Relaxed structures: V7Cu

In V7Cu, every Cu atom was replaced by Fe, Ni, Ru or Ir. Each began in the structure of V7Cu, and the atoms and the lattice relaxed within its symmetry.

V7Cu (I4/mmm), relaxed in r2SCAN+rVV10:
{"group": "I4/mmm", "cell": {"a": 4.163, "c": 11.946}, "sites": [["Cu", "2b", 0, 0, 0.5], ["V", "2a", 0, 0, 0], ["V", "4e", 0, 0, 0.2447], ["V", "8g", 0, 0.5, 0.1273]]}

V7Fe (I4/mmm), relaxed in PBEsol:
{"group": "I4/mmm", "cell": {"a": 4.125, "c": 11.676}, "sites": [["Fe", "2b", 0, 0, 0.5], ["V", "2a", 0, 0, 0], ["V", "4e", 0, 0, 0.2472], ["V", "8g", 0, 0.5, 0.1226]]}

V7Fe (I4/mmm), relaxed in r2SCAN+rVV10:
{"group": "I4/mmm", "cell": {"a": 4.143, "c": 11.747}, "sites": [["Fe", "2b", 0, 0, 0.5], ["V", "2a", 0, 0, 0], ["V", "4e", 0, 0, 0.2466], ["V", "8g", 0, 0.5, 0.122]]}

V7Fe (I4/mmm), relaxed in HSE06:
{"group": "I4/mmm", "cell": {"a": 4.113, "c": 11.828}, "sites": [["Fe", "2b", 0, 0, 0.5], ["V", "2a", 0, 0, 0], ["V", "4e", 0, 0, 0.2439], ["V", "8g", 0, 0.5, 0.1208]]}

V7Ni (I4/mmm), relaxed in r2SCAN+rVV10:
{"group": "I4/mmm", "cell": {"a": 4.151, "c": 11.806}, "sites": [["Ni", "2b", 0, 0, 0.5], ["V", "2a", 0, 0, 0], ["V", "4e", 0, 0, 0.2459], ["V", "8g", 0, 0.5, 0.1255]]}

V7Ni (I4/mmm), relaxed in HSE06:
{"group": "I4/mmm", "cell": {"a": 4.143, "c": 11.775}, "sites": [["Ni", "2b", 0, 0, 0.5], ["V", "2a", 0, 0, 0], ["V", "4e", 0, 0, 0.244], ["V", "8g", 0, 0.5, 0.1261]]}

V7Ru (I4/mmm), relaxed in r2SCAN+rVV10:
{"group": "I4/mmm", "cell": {"a": 4.2, "c": 11.848}, "sites": [["Ru", "2b", 0, 0, 0.5], ["V", "2a", 0, 0, 0], ["V", "4e", 0, 0, 0.2449], ["V", "8g", 0, 0.5, 0.125]]}

V7Ru (I4/mmm), relaxed in HSE06:
{"group": "I4/mmm", "cell": {"a": 4.172, "c": 11.889}, "sites": [["Ru", "2b", 0, 0, 0.5], ["V", "2a", 0, 0, 0], ["V", "4e", 0, 0, 0.243], ["V", "8g", 0, 0.5, 0.1244]]}

V7Ir (I4/mmm), relaxed in PBEsol:
{"group": "I4/mmm", "cell": {"a": 4.181, "c": 11.845}, "sites": [["Ir", "2b", 0, 0, 0.5], ["V", "2a", 0, 0, 0], ["V", "4e", 0, 0, 0.2464], ["V", "8g", 0, 0.5, 0.1267]]}

V7Ir (I4/mmm), relaxed in r2SCAN+rVV10:
{"group": "I4/mmm", "cell": {"a": 4.199, "c": 11.894}, "sites": [["Ir", "2b", 0, 0, 0.5], ["V", "2a", 0, 0, 0], ["V", "4e", 0, 0, 0.2461], ["V", "8g", 0, 0.5, 0.1264]]}

V7Ir (I4/mmm), relaxed in HSE06:
{"group": "I4/mmm", "cell": {"a": 4.189, "c": 11.835}, "sites": [["Ir", "2b", 0, 0, 0.5], ["V", "2a", 0, 0, 0], ["V", "4e", 0, 0, 0.2446], ["V", "8g", 0, 0.5, 0.1266]]}
